Crystal record: WNbMo2 (C2/m)

This crystal was built from TaNbMo2 (C2/m; itself made from Mo by substitution) by replacing Ta by W.

Method
The geometry is from PBEsol (VASP, 450 eV cutoff) under symmetry constraints. Values from the machine-learned potential PET-OMat-S follow a separate relaxation.

Computing times, on virtual CPUs of a shared server
Method | k-points | One run
PBEsol (VASP) | 8×8×13 | 2.6 min on 1 CPU
revTPSS (VASP) | 8×8×13 | 4.1 min on 2 CPUs
PET-OMat-S | n/a | under 1 s on 1 CPU
One run is the wall time to compute the 4-atom cell from scratch, at fixed geometry with those k-points, plus any analysis of its bands, orbitals and charges, which differs between methods.

The plasma energy is the unscreened one, from the bands' slopes on the Fermi surface, which was sampled on a fine grid of its own, and not on the k-mesh. It is not the plasmon's energy, which is shifted by transitions between bands. Among metals that have been measured, Drude fits to optical data mostly come within 10% of such values for simple and noble metals. They are up to about 40% lower for transition metals and their compounds, and lower still for strongly correlated ones. The mean over directions is a root mean square. Spin-orbit coupling can matter with W: in tests on metals with 5d elements, it lowered the plasma energy by 5% typically and 17% at most. The product ρλ of resistivity and mean free path follows from the Fermi surface alone, which was sampled on a fine grid of its own, and not on the k-mesh. It assumes one mean free path λ for all electrons, and gives neither ρ nor λ by itself. The smaller it is, the less resistivity a thin film's or wire's surfaces add. As a guide to real films it is rough: among metals that have been measured, fits to resistivity against thickness match it for some, and are larger for most, at times tenfold. The mean over directions is a harmonic one. Spin-orbit coupling can matter with W: in tests on W and Pt, it raised ρλ by 10 to 25%.

Structure
The crystal is monoclinic (C2/m). Its primitive cell in JSON:
{"lattice_angstrom": [[2.7496, -4.4625, -0.0041], [2.7496, 4.4625, -0.0041], [-0.9205, 0.0, 2.5907]], "species": ["Nb", "Mo", "Mo", "W"], "fractional": [[0.0, 0.0, 0.5], [0.5, 0.0, 0.0], [0.0, 0.5, 0.0], [0.5, 0.5, 0.5]]}

Properties
Method | Formation energy (eV/atom) | Volume per atom (Å³) | Drude plasma energy (mean over directions), in eV | Resistivity times mean free path, ρλ (mean over directions), in 10⁻¹⁶ Ω m²
PBEsol | −0.073 | 15.89 | 7.47 | 8.02
PET-OMat-S | −0.056 | 16.43 | n/a | n/a

It has no band gap in PBEsol.

Stability
At 0 K, PET-OMat-S finds no imaginary vibration in a supercell of 64 atoms.